Orthorhombic Zr4Ti2TaBi from first principles

This crystal was modelled from Ti6NbBi (Amm2) by replacing 66.7% of the Ti by Zr in an ordered pattern, then replacing Nb by Ta.

How was it computed?
We optimised the atoms and lattice with plane-wave r2SCAN in our DFT code, keeping the symmetry. For comparison we relaxed it with the hybrid HSE06 (our DFT code), PBEsol (our DFT code) and the machine-learned potential MACE-MPA-0.

Computing times, on virtual CPUs of a shared AMD EPYC server
Method | k-points | One run
r2SCAN (our DFT code) | 8×7×7 | 2.2 min on 1 CPU
r2SCAN (VASP) | 8×7×7 | not given
PBEsol (our DFT code) | 8×7×7 | 72 s on 1 CPU
r2SCAN+SOC (our DFT code) | 8×7×7 | 2.6 min on 2 CPUs
HSE06 (our DFT code) | 7×6×6 | 74 s on 6 CPUs
HSE12s (our DFT code) | 7×6×6 | 87 s on 6 CPUs
MACE-MPA-0 | n/a | under 1 s on 1 CPU
One run is the wall time to compute the 8-atom cell from scratch, at fixed geometry with those k-points, plus any analysis of its bands, orbitals and charges, which differs between methods.

HSE06 tends to make a metal's bands too wide and its moments too large, so a GGA is often nearer to measurement. The density of states is a broadened average over interpolated bands, and can be 20% or more from the value at the Fermi level itself.

Where are the atoms?
The crystal is orthorhombic (Amm2). Its primitive cell in extended XYZ format, in Å:
8
Lattice="4.8474 0 0 0 3.3975 5.1351 0 -3.3975 5.1351" pbc="T T T"
Ti 0 0 10.029
Ti 2.424 0 8.091
Zr 0 -1.64 7.732
Zr 0 1.64 7.732
Zr 2.424 -1.781 5.52
Zr 2.424 1.781 5.52
Ta 0 0 5.307
Bi 2.424 0 3.08

What is known of its stability?
At 0 K, PBEsol finds no imaginary vibration at the zone centre, though MACE-MPA-0 finds a vibration that is very soft or unstable.

What does the calculation predict?
Formation energy (eV/atom): r2SCAN gives −0.009, HSE06 gives −0.008, PBEsol gives −0.022, MACE-MPA-0 gives −0.003
Volume per atom (Å³): r2SCAN gives 21.14, HSE06 gives 21.10, PBEsol gives 20.39, MACE-MPA-0 gives 20.95
Bulk modulus (GPa): PBEsol gives 112
Density of states at E_F (states/eV per atom): r2SCAN gives 1.13, HSE06 gives 0.70, PBEsol gives 1.21
Shear modulus (GPa): PBEsol gives 26
Debye temperature from elasticity (K): PBEsol gives 212

It has no band gap in r2SCAN, and the states at the Fermi level are mainly Zr d and Ti d. It has none in HSE06 or HSE12s either.